Mg2Be4Se3Te3 (P3m1)

This crystal was modelled from Cd2Zn4Se3Te3 (P3m1; itself made from ZnTe by substitution) by replacing Zn by Be, then replacing Cd by Mg.

How was it computed?
HSE06: hybrid DFT (VASP), gave the structure
G0W0@HSE06: many-body GW (VASP), at the HSE06 geometry

Computing times, on virtual CPUs of a shared Intel Xeon server
Method | k-points | One run
HSE06 (VASP) | 4×4×1 | not given
r2SCAN (VASP) | 7×7×1 | not given
rSCAN (GPAW) | 7×7×1 | 4.9 min on 2 CPUs
r2SCAN0 (VASP) | 4×4×1 | not given
G0W0@HSE06 (VASP) | 4×4×1 | not given
evGW@r2SCAN (VASP) | 4×4×1 | not given
One run is the wall time to compute the 12-atom cell from scratch, at fixed geometry with those k-points, plus any analysis of its bands, orbitals and charges, which differs between methods. Semilocal runs correct the energies, forces and stresses of HSE06 (VASP) for a coarse k-mesh, and a single run's time leaves them out.

The G0W0@HSE06 gap is rough, as its basis and k-mesh aren't fully converged. Spin-orbit coupling is left out of the properties listed below, though the crystal holds Te. The HSE06 k-mesh is coarse, which can put its gap about 0.05 eV off.

Where are the atoms?
The crystal is trigonal (P3m1). Its primitive cell in POSCAR format:
Mg2Be4Se3Te3
1.0
-3.979 0 0
1.9895 -3.4459 0
0 0 19.9468
Be Se Mg Te
4 3 2 3
Direct
0.6667 0.3333 0.0594
0.3333 0.6667 0.4298
0.6667 0.3333 0.592
0.3333 0.6667 0.9152
0 0 0.6249
0.3333 0.6667 0.8044
0.6667 0.3333 0.9484
0 0 0.2413
0 0 0.7539
0 0 0.1019
0.3333 0.6667 0.3086
0.6667 0.3333 0.4703

What is known of its stability?
At 0 K, the machine-learned potential PET-OMat-S finds no imaginary vibration in a supercell of 48 atoms.

What does the calculation predict?
Property | Method and value
Band gap (eV) | HSE06 gives 1.95, G0W0@HSE06 gives 2.50
Formation energy (eV/atom) | HSE06 gives −0.771
Volume per atom (Å³) | HSE06 gives 22.79
Harmonic-mean electron mass (m_e) | HSE06 gives 0.366

In HSE06 the gap is indirect; the valence edge is mainly Te p. evGW@r2SCAN tends to overestimate gaps. The self-consistent evGW@r2SCAN in the program VASP gives a band gap of 2.68 eV. SG4 typically makes a semiconductor's gap 1.2 eV too narrow. SG4 in the program VASP disagrees on the band gap, giving 0.88 eV. PBEsol in the program VASP disagrees on the band gap, giving 1.03 eV.